Relaxed structures: PbCdZn2Se4

Films of PbCdZn2Se4 with (100) faces were cut to different thicknesses. Each has the bulk's composition, and bare surfaces. The in-plane lattice was held at the bulk's, and all atoms relaxed.

PbCdZn2Se4 (I-4), relaxed in PBEsol:
{"group": "I-4", "cell": {"a": 6.12, "c": 11.613}, "sites": [["Cd", "2b", 0, 0, 0.5], ["Pb", "2d", 0, 0.5, 0.75], ["Se", "8g", 0.2035, 0.7305, 0.1155], ["Zn", "2a", 0, 0, 0], ["Zn", "2c", 0, 0.5, 0.25]]}

The (100) surface of PbCdZn2Se4 (I-4), 9.2 Å film, relaxed in HSE06:
24
Lattice="11.7913 0 0 0 6.1799 0 0 0 21.9413" pbc="T T F"
Se 10.505 4.814 6.16
Se 7.551 1.376 6.847
Cd 9.749 2.631 7.13
Pb 1.046 5.786 7.386
Zn 8.917 5.797 7.859
Zn 6.639 2.604 8.729
Se 10.924 0.948 8.946
Se 4.593 1.59 9.452
Se 7.881 4.476 9.636
Se 1.371 4.26 9.733
Zn 0.693 0 10.971
Cd 6.097 0 10.971
Zn 3.457 3.09 10.971
Pb 10.581 3.09 10.971
Se 1.371 1.92 12.209
Se 7.881 1.703 12.305
Se 4.593 4.59 12.489
Se 10.924 5.232 12.995
Zn 6.639 3.576 13.213
Zn 8.917 0.383 14.082
Pb 1.046 0.394 14.555
Cd 9.749 3.549 14.811
Se 7.551 4.804 15.095
Se 10.505 1.366 15.781

The (100) surface of PbCdZn2Se4 (I-4), 9.2 Å film, relaxed in PBEsol:
24
Lattice="11.6129 0 0 0 6.1199 0 0 0 21.9413" pbc="T T F"
Se 10.37 4.759 6.203
Se 7.438 1.339 6.915
Cd 9.605 2.625 7.241
Pb 1.079 5.753 7.442
Zn 8.814 5.717 7.9
Zn 6.548 2.535 8.8
Se 10.746 0.907 9.009
Se 4.487 1.561 9.459
Se 7.763 4.42 9.675
Se 1.355 4.194 9.75
Zn 0.673 0 10.971
Cd 5.987 0 10.971
Zn 3.376 3.06 10.971
Pb 10.329 3.06 10.971
Se 1.355 1.926 12.191
Se 7.763 1.7 12.267
Se 4.487 4.559 12.482
Se 10.746 5.213 12.932
Zn 6.548 3.585 13.141
Zn 8.814 0.403 14.041
Pb 1.079 0.367 14.499
Cd 9.605 3.495 14.7
Se 7.438 4.781 15.026
Se 10.37 1.36 15.738

The (100) surface of PbCdZn2Se4 (I-4), 9.2 Å film, relaxed in r2SCAN:
24
Lattice="11.6286 0 0 0 6.1807 0 0 0 21.9413" pbc="T T F"
Se 10.386 4.812 6.166
Se 7.439 1.36 6.868
Cd 9.624 2.646 7.17
Pb 1.086 5.826 7.405
Zn 8.82 5.791 7.859
Zn 6.539 2.576 8.742
Se 10.768 0.939 8.981
Se 4.494 1.591 9.456
Se 7.761 4.469 9.619
Se 1.373 4.271 9.728
Zn 0.69 0 10.971
Cd 5.992 0 10.971
Zn 3.372 3.09 10.971
Pb 10.353 3.09 10.971
Se 1.373 1.91 12.213
Se 7.761 1.712 12.322
Se 4.494 4.59 12.486
Se 10.768 5.242 12.96
Zn 6.539 3.604 13.199
Zn 8.82 0.39 14.083
Pb 1.086 0.355 14.537
Cd 9.624 3.535 14.771
Se 7.439 4.821 15.074
Se 10.386 1.369 15.775

The (100) surface of PbCdZn2Se4 (I-4), 12.2 Å film, relaxed in HSE06 (doubtful: the cells may differ in a second way, such as a distortion that only some of them made, so their differences needn't come from the stated change):
32
Lattice="11.7913 0 0 0 6.1799 0 0 0 25.0011" pbc="T T F"
Se 7.355 1.294 6.563
Se 11.334 5.74 6.92
Zn 9.326 0.784 7.652
Pb 2.345 5.995 7.66
Zn 6.337 2.506 8.262
Cd 11.221 3.99 8.798
Se 7.27 4.584 9.028
Se 4.171 1.628 9.322
Se 10.16 1.87 9.783
Se 1.602 4.953 10.067
Cd 5.674 5.945 10.6
Zn 3.102 3.034 11.056
Zn 0.006 0.611 11.176
Pb 8.326 3.524 11.444
Se 4.749 4.157 12.426
Se 7.248 0.996 12.479
Se 1.352 2.094 12.522
Se 10.645 5.113 12.575
Pb 2.43 5.746 13.557
Zn 5.902 2.479 13.825
Zn 8.998 0.056 13.945
Cd 11.57 3.325 14.401
Se 7.497 4.316 14.934
Se 4.265 1.22 15.218
Se 10.067 1.462 15.679
Se 1.374 4.686 15.973
Cd 5.325 5.279 16.203
Zn 0.441 0.584 16.739
Zn 3.431 2.306 17.35
Pb 8.241 3.275 17.341
Se 5.439 3.53 18.081
Se 1.459 1.796 18.439

The (100) surface of PbCdZn2Se4 (I-4), 12.2 Å film, relaxed in PBEsol (doubtful: the cells may differ in a second way, such as a distortion that only some of them made, so their differences needn't come from the stated change):
32
Lattice="11.6129 0 0 0 6.1199 0 0 0 25.0011" pbc="T T F"
Se 7.233 1.321 6.635
Se 11.088 5.652 7.036
Pb 2.257 5.949 7.714
Zn 9.078 0.665 7.848
Zn 6.292 2.565 8.331
Cd 10.997 3.915 8.907
Se 7.274 4.636 9.026
Se 4.124 1.679 9.314
Se 9.942 1.812 9.898
Se 1.573 4.898 10.131
Cd 5.64 5.985 10.56
Zn 3.092 3.027 11.063
Zn 0.013 0.592 11.186
Pb 8.17 3.577 11.542
Se 4.755 4.164 12.372
Se 7.182 1.002 12.486
Se 1.375 2.058 12.515
Se 10.561 5.016 12.629
Pb 2.363 5.603 13.459
Zn 5.82 2.468 13.815
Zn 8.899 0.033 13.938
Cd 11.446 3.195 14.441
Se 7.38 4.282 14.87
Se 4.136 1.248 15.104
Se 9.931 1.381 15.687
Se 1.467 4.544 15.975
Cd 5.19 5.265 16.094
Zn 0.486 0.495 16.67
Zn 3.272 2.395 17.153
Pb 8.063 3.231 17.288
Se 5.282 3.528 17.965
Se 1.426 1.739 18.366

The (100) surface of PbCdZn2Se4 (I-4), 12.2 Å film, relaxed in r2SCAN (doubtful: the cells may differ in a second way, such as a distortion that only some of them made, so their differences needn't come from the stated change):
32
Lattice="11.6286 0 0 0 6.1807 0 0 0 25.0011" pbc="T T F"
Se 7.268 1.426 6.532
Se 11.086 5.673 6.916
Pb 2.253 5.991 7.628
Zn 9.077 0.651 7.736
Zn 6.295 2.62 8.249
Cd 10.99 3.915 8.784
Se 7.284 4.683 9.006
Se 4.143 1.702 9.272
Se 9.981 1.785 9.814
Se 1.554 4.932 10.045
Cd 5.663 6.057 10.564
Zn 3.079 3.056 11.016
Zn 0.01 0.549 11.162
Pb 8.244 3.552 11.485
Se 4.742 4.188 12.345
Se 7.173 1.025 12.538
Se 1.358 2.066 12.463
Se 10.557 5.084 12.657
Pb 2.43 5.719 13.516
Zn 5.824 2.541 13.839
Zn 8.894 0.034 13.985
Cd 11.477 3.214 14.437
Se 7.369 4.339 14.956
Se 4.166 1.305 15.187
Se 9.957 1.388 15.729
Se 1.47 4.588 15.995
Cd 5.176 5.356 16.217
Zn 0.481 0.471 16.752
Zn 3.263 2.439 17.265
Pb 8.067 3.281 17.373
Se 5.271 3.599 18.085
Se 1.454 1.664 18.469

The (100) surface of PbCdZn2Se4 (I-4), 15.3 Å film, relaxed in HSE06:
40
Lattice="11.7913 0 0 0 6.1799 0 0 0 28.061" pbc="T T F"
Se 10.609 4.61 6.203
Se 7.634 1.147 6.832
Cd 9.816 2.449 7.165
Pb 1.115 5.632 7.562
Zn 9.075 5.615 7.885
Zn 6.477 2.334 8.566
Se 10.904 0.791 9.049
Se 4.454 1.336 9.341
Se 7.621 4.316 9.482
Se 1.226 4.083 9.844
Zn 3.157 2.834 10.796
Cd 5.929 5.999 10.934
Pb 9.436 2.752 11.074
Zn 0.307 5.921 11.142
Se 1.546 1.516 12.329
Se 4.621 4.159 12.297
Se 7.359 1.444 12.66
Se 10.431 4.865 12.695
Pb 3.301 0 14.031
Zn 8.787 0 14.031
Cd 0.173 3.09 14.031
Zn 6.028 3.09 14.031
Se 10.431 1.315 15.366
Se 7.359 4.736 15.401
Se 1.546 4.664 15.733
Se 4.621 2.021 15.764
Zn 0.307 0.259 16.919
Pb 9.436 3.428 16.987
Cd 5.929 0.181 17.127
Zn 3.157 3.346 17.265
Se 1.226 2.097 18.217
Se 7.621 1.864 18.579
Se 4.454 4.844 18.72
Se 10.904 5.389 19.012
Zn 6.477 3.846 19.495
Zn 9.075 0.565 20.176
Pb 1.115 0.548 20.499
Cd 9.816 3.731 20.896
Se 7.634 5.033 21.229
Se 10.609 1.57 21.858

The (100) surface of PbCdZn2Se4 (I-4), 15.3 Å film, relaxed in PBEsol:
40
Lattice="11.6129 0 0 0 6.1199 0 0 0 28.061" pbc="T T F"
Se 10.487 4.584 6.289
Se 7.539 1.133 6.951
Cd 9.679 2.477 7.334
Pb 1.156 5.579 7.682
Zn 8.975 5.554 7.98
Zn 6.384 2.289 8.682
Se 10.757 0.784 9.157
Se 4.339 1.293 9.351
Se 7.515 4.271 9.548
Se 1.135 3.975 9.927
Zn 3.084 2.765 10.821
Cd 5.828 5.94 10.95
Pb 9.317 2.693 11.134
Zn 0.306 5.849 11.211
Se 4.535 4.086 12.278
Se 1.542 1.482 12.369
Se 7.198 1.425 12.675
Se 10.257 4.833 12.736
Pb 3.326 0 14.031
Zn 8.606 0 14.031
Cd 0.17 3.06 14.031
Zn 5.898 3.06 14.031
Se 10.257 1.287 15.325
Se 7.198 4.694 15.386
Se 1.542 4.638 15.693
Se 4.535 2.034 15.783
Zn 0.306 0.27 16.85
Pb 9.317 3.427 16.927
Cd 5.828 0.18 17.111
Zn 3.084 3.355 17.24
Se 1.135 2.145 18.134
Se 7.515 1.849 18.513
Se 4.339 4.827 18.71
Se 10.757 5.336 18.904
Zn 6.384 3.83 19.379
Zn 8.975 0.566 20.081
Pb 1.156 0.541 20.379
Cd 9.679 3.643 20.727
Se 7.539 4.987 21.11
Se 10.487 1.536 21.772

The (100) surface of PbCdZn2Se4 (I-4), 15.3 Å film, relaxed in r2SCAN:
40
Lattice="11.6286 0 0 0 6.1807 0 0 0 28.061" pbc="T T F"
Se 10.488 4.604 6.219
Se 7.528 1.126 6.867
Cd 9.694 2.461 7.229
Pb 1.155 5.639 7.594
Zn 8.969 5.599 7.9
Zn 6.383 2.299 8.598
Se 10.764 0.774 9.091
Se 4.354 1.304 9.327
Se 7.518 4.288 9.478
Se 1.198 4.054 9.86
Zn 3.091 2.781 10.801
Cd 5.834 5.97 10.922
Pb 9.315 2.721 11.103
Zn 0.305 5.892 11.161
Se 1.536 1.475 12.346
Se 4.536 4.113 12.273
Se 7.214 1.427 12.673
Se 10.273 4.869 12.709
Pb 3.333 0 14.031
Zn 8.642 0 14.031
Cd 0.187 3.09 14.031
Zn 5.915 3.09 14.031
Se 10.273 1.311 15.353
Se 7.214 4.754 15.388
Se 1.536 4.705 15.715
Se 4.536 2.068 15.788
Zn 0.305 0.288 16.9
Pb 9.315 3.46 16.958
Cd 5.834 0.211 17.139
Zn 3.091 3.4 17.26
Se 1.198 2.127 18.201
Se 7.518 1.893 18.583
Se 4.354 4.877 18.734
Se 10.764 5.406 18.97
Zn 6.383 3.882 19.463
Zn 8.969 0.581 20.161
Pb 1.155 0.542 20.468
Cd 9.694 3.72 20.832
Se 7.528 5.055 21.194
Se 10.488 1.577 21.842
